Relaxed structures: Cd5Mg2Te7

A uniaxial stress strained Cd5Mg2Te7 along [0001]. Positive strain is tensile. Indices refer to the conventional cell of the ordered crystal (R3m). On the cubic axes of the simpler crystal in which Mg and Cd aren't told apart, [0001] is of the type <111>. The atoms and the rest of the lattice relaxed, so that the only stress is the imposed one.

Cd5Mg2Te7 (R3m), relaxed in r2SCAN (VASP):
{"group": "R3m", "cell": {"a": 4.621, "c": 79.049}, "sites": [["Cd", "3a", 0, 0, 0.0003], ["Cd", "3a", 0, 0, 0.143], ["Cd", "3a", 0, 0, 0.2857], ["Cd", "3a", 0, 0, 0.4283], ["Cd", "3a", 0, 0, 0.5709], ["Mg", "3a", 0, 0, 0.7146], ["Mg", "3a", 0, 0, 0.8573], ["Te", "3a", 0, 0, 0.1071], ["Te", "3a", 0, 0, 0.2498], ["Te", "3a", 0, 0, 0.3923], ["Te", "3a", 0, 0, 0.5349], ["Te", "3a", 0, 0, 0.6793], ["Te", "3a", 0, 0, 0.8219], ["Te", "3a", 0, 0, 0.9645]]}

Cd5Mg2Te7 (R3m), -0.8% uniaxial strain along [0001], relaxed in r2SCAN (VASP):
{"group": "R3m", "cell": {"a": 4.632, "c": 78.428}, "sites": [["Cd", "3a", 0, 0, 0.0005], ["Cd", "3a", 0, 0, 0.1431], ["Cd", "3a", 0, 0, 0.2858], ["Cd", "3a", 0, 0, 0.4284], ["Cd", "3a", 0, 0, 0.571], ["Mg", "3a", 0, 0, 0.7147], ["Mg", "3a", 0, 0, 0.8574], ["Te", "3a", 0, 0, 0.107], ["Te", "3a", 0, 0, 0.2497], ["Te", "3a", 0, 0, 0.3922], ["Te", "3a", 0, 0, 0.5348], ["Te", "3a", 0, 0, 0.6792], ["Te", "3a", 0, 0, 0.8218], ["Te", "3a", 0, 0, 0.9644]]}

Cd5Mg2Te7 (R3m), -0.8% uniaxial strain along [0001], relaxed in PBEsol (Quantum ESPRESSO):
{"group": "R3m", "cell": {"a": 4.601, "c": 77.816}, "sites": [["Cd", "3a", 0, 0, 0.4288], ["Cd", "3a", 0, 0, 0.5715], ["Cd", "3a", 0, 0, 0.7142], ["Cd", "3a", 0, 0, 0.8569], ["Cd", "3a", 0, 0, 0.9996], ["Mg", "3a", 0, 0, 0.1426], ["Mg", "3a", 0, 0, 0.2853], ["Te", "3a", 0, 0, 0.0357], ["Te", "3a", 0, 0, 0.1783], ["Te", "3a", 0, 0, 0.321], ["Te", "3a", 0, 0, 0.465], ["Te", "3a", 0, 0, 0.6077], ["Te", "3a", 0, 0, 0.7503], ["Te", "3a", 0, 0, 0.893]]}

Cd5Mg2Te7 (R3m), -1.6% uniaxial strain along [0001], relaxed in r2SCAN (VASP):
{"group": "R3m", "cell": {"a": 4.642, "c": 77.795}, "sites": [["Cd", "3a", 0, 0, 0.4289], ["Cd", "3a", 0, 0, 0.5715], ["Cd", "3a", 0, 0, 0.7141], ["Cd", "3a", 0, 0, 0.8568], ["Cd", "3a", 0, 0, 0.9994], ["Mg", "3a", 0, 0, 0.1425], ["Mg", "3a", 0, 0, 0.2852], ["Te", "3a", 0, 0, 0.0357], ["Te", "3a", 0, 0, 0.1782], ["Te", "3a", 0, 0, 0.3209], ["Te", "3a", 0, 0, 0.4653], ["Te", "3a", 0, 0, 0.608], ["Te", "3a", 0, 0, 0.7504], ["Te", "3a", 0, 0, 0.8931]]}

Cd5Mg2Te7 (R3m), -1.6% uniaxial strain along [0001], relaxed in PBEsol (Quantum ESPRESSO):
{"group": "R3m", "cell": {"a": 4.611, "c": 77.189}, "sites": [["Cd", "3a", 0, 0, 0.0005], ["Cd", "3a", 0, 0, 0.1432], ["Cd", "3a", 0, 0, 0.2859], ["Cd", "3a", 0, 0, 0.4285], ["Cd", "3a", 0, 0, 0.5712], ["Mg", "3a", 0, 0, 0.7148], ["Mg", "3a", 0, 0, 0.8575], ["Te", "3a", 0, 0, 0.1069], ["Te", "3a", 0, 0, 0.2496], ["Te", "3a", 0, 0, 0.3922], ["Te", "3a", 0, 0, 0.5348], ["Te", "3a", 0, 0, 0.6789], ["Te", "3a", 0, 0, 0.8216], ["Te", "3a", 0, 0, 0.9642]]}

Cd5Mg2Te7 (R3m), -2.4% uniaxial strain along [0001], relaxed in r2SCAN (VASP):
{"group": "R3m", "cell": {"a": 4.653, "c": 77.163}, "sites": [["Cd", "3a", 0, 0, 0.4288], ["Cd", "3a", 0, 0, 0.5715], ["Cd", "3a", 0, 0, 0.714], ["Cd", "3a", 0, 0, 0.8567], ["Cd", "3a", 0, 0, 0.9993], ["Mg", "3a", 0, 0, 0.1424], ["Mg", "3a", 0, 0, 0.285], ["Te", "3a", 0, 0, 0.0358], ["Te", "3a", 0, 0, 0.1783], ["Te", "3a", 0, 0, 0.321], ["Te", "3a", 0, 0, 0.4655], ["Te", "3a", 0, 0, 0.6081], ["Te", "3a", 0, 0, 0.7505], ["Te", "3a", 0, 0, 0.8932]]}

Cd5Mg2Te7 (R3m), -2.4% uniaxial strain along [0001], relaxed in PBEsol (Quantum ESPRESSO):
{"group": "R3m", "cell": {"a": 4.623, "c": 76.561}, "sites": [["Cd", "3a", 0, 0, 0.4287], ["Cd", "3a", 0, 0, 0.5714], ["Cd", "3a", 0, 0, 0.7139], ["Cd", "3a", 0, 0, 0.8567], ["Cd", "3a", 0, 0, 0.9993], ["Mg", "3a", 0, 0, 0.1424], ["Mg", "3a", 0, 0, 0.2851], ["Te", "3a", 0, 0, 0.0359], ["Te", "3a", 0, 0, 0.1785], ["Te", "3a", 0, 0, 0.3212], ["Te", "3a", 0, 0, 0.4653], ["Te", "3a", 0, 0, 0.608], ["Te", "3a", 0, 0, 0.7505], ["Te", "3a", 0, 0, 0.8932]]}

Cd5Mg2Te7 (R3m), -2.4% uniaxial strain along [0001], other dimensions held, relaxed in r2SCAN (VASP):
{"group": "R3m", "cell": {"a": 4.621, "c": 77.163}, "sites": [["Cd", "3a", 0, 0, 0.0007], ["Cd", "3a", 0, 0, 0.1433], ["Cd", "3a", 0, 0, 0.286], ["Cd", "3a", 0, 0, 0.4285], ["Cd", "3a", 0, 0, 0.5711], ["Mg", "3a", 0, 0, 0.7149], ["Mg", "3a", 0, 0, 0.8575], ["Te", "3a", 0, 0, 0.1069], ["Te", "3a", 0, 0, 0.2495], ["Te", "3a", 0, 0, 0.392], ["Te", "3a", 0, 0, 0.5346], ["Te", "3a", 0, 0, 0.6791], ["Te", "3a", 0, 0, 0.8217], ["Te", "3a", 0, 0, 0.9643]]}

Cd5Mg2Te7 (R3m), -2.4% uniaxial strain along [0001], other dimensions held, relaxed in PBEsol (Quantum ESPRESSO):
{"group": "R3m", "cell": {"a": 4.59, "c": 76.561}, "sites": [["Cd", "3a", 0, 0, 0.0006], ["Cd", "3a", 0, 0, 0.1433], ["Cd", "3a", 0, 0, 0.286], ["Cd", "3a", 0, 0, 0.4285], ["Cd", "3a", 0, 0, 0.5712], ["Mg", "3a", 0, 0, 0.7149], ["Mg", "3a", 0, 0, 0.8576], ["Te", "3a", 0, 0, 0.1069], ["Te", "3a", 0, 0, 0.2496], ["Te", "3a", 0, 0, 0.3921], ["Te", "3a", 0, 0, 0.5347], ["Te", "3a", 0, 0, 0.6789], ["Te", "3a", 0, 0, 0.8216], ["Te", "3a", 0, 0, 0.9642]]}
